Relaxed structures: Ca2Cu2PAs

In Ca2Cu2PAs, every Ca atom was replaced by Mg, Cd or Ba. Each began in the structure of Ca2Cu2PAs, and the atoms and the lattice relaxed within its symmetry.

Ca2Cu2PAs (P-6m2), relaxed in PBEsol (GPAW):
{"group": "P-6m2", "cell": {"a": 4.072, "c": 7.826}, "sites": [["As", "1d", "1/3", "2/3", 0.5], ["Ca", "2g", 0, 0, 0.2458], ["Cu", "1c", "1/3", "2/3", 0], ["Cu", "1f", "2/3", "1/3", 0.5], ["P", "1e", "2/3", "1/3", 0]]}

Ca2Cu2PAs (P-6m2), relaxed in LDA (Quantum ESPRESSO):
{"group": "P-6m2", "cell": {"a": 4.015, "c": 7.685}, "sites": [["As", "1d", "1/3", "2/3", 0.5], ["Ca", "2g", 0, 0, 0.2457], ["Cu", "1c", "1/3", "2/3", 0], ["Cu", "1f", "2/3", "1/3", 0.5], ["P", "1e", "2/3", "1/3", 0]]}

Ca2Cu2PAs (P-6m2), relaxed in OFR2 (VASP):
{"group": "P-6m2", "cell": {"a": 4.065, "c": 7.853}, "sites": [["As", "1d", "1/3", "2/3", 0.5], ["Ca", "2g", 0, 0, 0.2461], ["Cu", "1c", "1/3", "2/3", 0], ["Cu", "1f", "2/3", "1/3", 0.5], ["P", "1e", "2/3", "1/3", 0]]}

Ca2Cu2PAs (P-6m2), relaxed in rSCAN (GPAW):
{"group": "P-6m2", "cell": {"a": 4.094, "c": 7.911}, "sites": [["As", "1d", "1/3", "2/3", 0.5], ["Ca", "2g", 0, 0, 0.246], ["Cu", "1c", "1/3", "2/3", 0], ["Cu", "1f", "2/3", "1/3", 0.5], ["P", "1e", "2/3", "1/3", 0]]}

Mg2Cu2PAs (P-6m2), relaxed in PBEsol (GPAW):
{"group": "P-6m2", "cell": {"a": 3.981, "c": 7.053}, "sites": [["As", "1d", "1/3", "2/3", 0.5], ["Cu", "1c", "1/3", "2/3", 0], ["Cu", "1f", "2/3", "1/3", 0.5], ["Mg", "2g", 0, 0, 0.2439], ["P", "1e", "2/3", "1/3", 0]]}

Mg2Cu2PAs (P-6m2), relaxed in LDA (Quantum ESPRESSO):
{"group": "P-6m2", "cell": {"a": 3.932, "c": 6.967}, "sites": [["As", "1d", "1/3", "2/3", 0.5], ["Cu", "1c", "1/3", "2/3", 0], ["Cu", "1f", "2/3", "1/3", 0.5], ["Mg", "2g", 0, 0, 0.2436], ["P", "1e", "2/3", "1/3", 0]]}

Mg2Cu2PAs (P-6m2), relaxed in rSCAN (GPAW):
{"group": "P-6m2", "cell": {"a": 3.991, "c": 7.075}, "sites": [["As", "1d", "1/3", "2/3", 0.5], ["Cu", "1c", "1/3", "2/3", 0], ["Cu", "1f", "2/3", "1/3", 0.5], ["Mg", "2g", 0, 0, 0.2447], ["P", "1e", "2/3", "1/3", 0]]}

Cd2Cu2PAs (P-6m2), unstable to distortion according to a learned potential, relaxed in PBEsol (GPAW):
{"group": "P-6m2", "cell": {"a": 3.999, "c": 7.49}, "sites": [["As", "1d", "1/3", "2/3", 0.5], ["Cd", "2g", 0, 0, 0.2432], ["Cu", "1c", "1/3", "2/3", 0], ["Cu", "1f", "2/3", "1/3", 0.5], ["P", "1e", "2/3", "1/3", 0]]}

Cd2Cu2PAs (P-6m2), unstable to distortion according to a learned potential, relaxed in LDA (Quantum ESPRESSO):
{"group": "P-6m2", "cell": {"a": 3.948, "c": 7.456}, "sites": [["As", "1d", "1/3", "2/3", 0.5], ["Cd", "2g", 0, 0, 0.2428], ["Cu", "1c", "1/3", "2/3", 0], ["Cu", "1f", "2/3", "1/3", 0.5], ["P", "1e", "2/3", "1/3", 0]]}

Cd2Cu2PAs (P-6m2), unstable to distortion according to a learned potential, relaxed in rSCAN (GPAW):
{"group": "P-6m2", "cell": {"a": 4.018, "c": 7.599}, "sites": [["As", "1d", "1/3", "2/3", 0.5], ["Cd", "2g", 0, 0, 0.2433], ["Cu", "1c", "1/3", "2/3", 0], ["Cu", "1f", "2/3", "1/3", 0.5], ["P", "1e", "2/3", "1/3", 0]]}

Ba2Cu2PAs (P-6m2), relaxed in PBEsol (GPAW):
{"group": "P-6m2", "cell": {"a": 4.218, "c": 9.185}, "sites": [["As", "1d", "1/3", "2/3", 0.5], ["Ba", "2g", 0, 0, 0.2448], ["Cu", "1c", "1/3", "2/3", 0], ["Cu", "1f", "2/3", "1/3", 0.5], ["P", "1e", "2/3", "1/3", 0]]}

Ba2Cu2PAs (P-6m2), relaxed in LDA (Quantum ESPRESSO):
{"group": "P-6m2", "cell": {"a": 4.154, "c": 9.105}, "sites": [["As", "1d", "1/3", "2/3", 0.5], ["Ba", "2g", 0, 0, 0.2447], ["Cu", "1c", "1/3", "2/3", 0], ["Cu", "1f", "2/3", "1/3", 0.5], ["P", "1e", "2/3", "1/3", 0]]}

Ba2Cu2PAs (P-6m2), relaxed in OFR2 (VASP):
{"group": "P-6m2", "cell": {"a": 4.224, "c": 9.122}, "sites": [["As", "1d", "1/3", "2/3", 0.5], ["Ba", "2g", 0, 0, 0.2458], ["Cu", "1c", "1/3", "2/3", 0], ["Cu", "1f", "2/3", "1/3", 0.5], ["P", "1e", "2/3", "1/3", 0]]}

Ba2Cu2PAs (P-6m2), relaxed in rSCAN (GPAW):
{"group": "P-6m2", "cell": {"a": 4.277, "c": 9.247}, "sites": [["As", "1d", "1/3", "2/3", 0.5], ["Ba", "2g", 0, 0, 0.2459], ["Cu", "1c", "1/3", "2/3", 0], ["Cu", "1f", "2/3", "1/3", 0.5], ["P", "1e", "2/3", "1/3", 0]]}

Cd2Cu2PAs (P-6m2), held on the lattice of Ca2Cu2PAs, relaxed in r2SCAN (VASP):
{"group": "P-6m2", "cell": {"a": 4.091, "c": 7.926}, "sites": [["As", "1d", "1/3", "2/3", 0.5], ["Cd", "2g", 0, 0, 0.2429], ["Cu", "1c", "1/3", "2/3", 0], ["Cu", "1f", "2/3", "1/3", 0.5], ["P", "1e", "2/3", "1/3", 0]]}

Cd2Cu2PAs (P-6m2), held on the lattice of Ca2Cu2PAs, relaxed in PBEsol (GPAW):
{"group": "P-6m2", "cell": {"a": 4.072, "c": 7.826}, "sites": [["As", "1d", "1/3", "2/3", 0.5], ["Cd", "2g", 0, 0, 0.242], ["Cu", "1c", "1/3", "2/3", 0], ["Cu", "1f", "2/3", "1/3", 0.5], ["P", "1e", "2/3", "1/3", 0]]}

Cd2Cu2PAs (P-6m2), held on the lattice of Ca2Cu2PAs, relaxed in LDA (Quantum ESPRESSO):
{"group": "P-6m2", "cell": {"a": 4.015, "c": 7.686}, "sites": [["As", "1d", "1/3", "2/3", 0.5], ["Cd", "2g", 0, 0, 0.2419], ["Cu", "1c", "1/3", "2/3", 0], ["Cu", "1f", "2/3", "1/3", 0.5], ["P", "1e", "2/3", "1/3", 0]]}

Cd2Cu2PAs (P-6m2), held on the lattice of Ca2Cu2PAs, relaxed in rSCAN (GPAW):
{"group": "P-6m2", "cell": {"a": 4.094, "c": 7.911}, "sites": [["As", "1d", "1/3", "2/3", 0.5], ["Cd", "2g", 0, 0, 0.2426], ["Cu", "1c", "1/3", "2/3", 0], ["Cu", "1f", "2/3", "1/3", 0.5], ["P", "1e", "2/3", "1/3", 0]]}
